Relaxed structures: GaP

One point defect at a time was put into GaP: P vacancy; Ga vacancy; P interstitial. The perfect cell has 36 atoms. Its lattice was held, and the atoms relaxed.

A neutral Ga vacancy in GaP (P63mc), 36-atom cell, spin-polarized, relaxed in PBEsol (VASP):
{"group": "R3m", "cell": {"a": 11.492, "c": 18.946}, "sites": [["Ga", "3a", 0, 0, 0.2777], ["Ga", "3a", 0, 0, 0.6119], ["Ga", "9b", 0.1069, 0.2137, 0.1094], ["Ga", "9b", 0.111, 0.5555, 0.1113], ["Ga", "9b", 0.111, 0.5555, 0.4476], ["Ga", "18c", 0.0014, 0.3292, 0.9442], ["P", "3a", 0, 0, 0.0567], ["P", "3a", 0, 0, 0.4024], ["P", "3a", 0, 0, 0.736], ["P", "9b", 0.1031, 0.2062, 0.905], ["P", "9b", 0.1108, 0.2217, 0.235], ["P", "9b", 0.1109, 0.5555, 0.2359], ["P", "18c", 0.0008, 0.3339, 0.7361]]}

A neutral P interstitial in GaP (P63mc), 36-atom cell, spin-polarized, relaxed in PBEsol (VASP):
37
Lattice="5.7458 -3.3174 6.3154 0 -6.6347 -6.3154 5.7458 3.3174 -6.3154" pbc="T T T"
P 3.875 -4.473 -10.298
P 5.816 -1.115 -10.301
P 7.708 -4.45 -10.225
P 2.874 -2.934 -7.498
P 3.977 -1.031 -7.498
P 1.925 -5.638 -7.095
P 5.751 -5.521 -7.101
P 9.595 -5.54 -7.069
P 7.658 -2.222 -7.102
P 5.842 1.148 -7.095
Ga 7.661 -4.424 -6.328
Ga 3.83 -4.559 -6.217
Ga 5.863 -1.042 -6.217
P 7.626 -4.401 -3.989
P 5.781 -7.762 -3.908
P 3.865 -4.453 -3.895
P 1.969 -1.135 -3.936
P 5.788 -1.119 -3.895
P 9.613 -1.125 -3.909
Ga 9.571 -5.52 -3.372
Ga 1.939 -5.552 -3.137
Ga 5.785 -5.56 -3.111
Ga 3.872 -2.235 -3.13
Ga 7.707 -2.227 -3.11
Ga 5.777 1.098 -3.136
P 5.683 -5.528 -0.762
P 3.856 -2.227 -0.764
P 7.629 -2.157 -0.761
Ga 5.802 -7.763 -0.02
Ga 3.795 -4.432 0.047
Ga 5.735 -1.071 0.047
Ga 9.624 -1.144 -0.017
Ga 7.554 -4.361 0.061
Ga 1.961 -1.135 0.055
Ga 5.792 -5.557 3.181
Ga 3.87 -2.234 3.21
Ga 7.71 -2.234 3.182
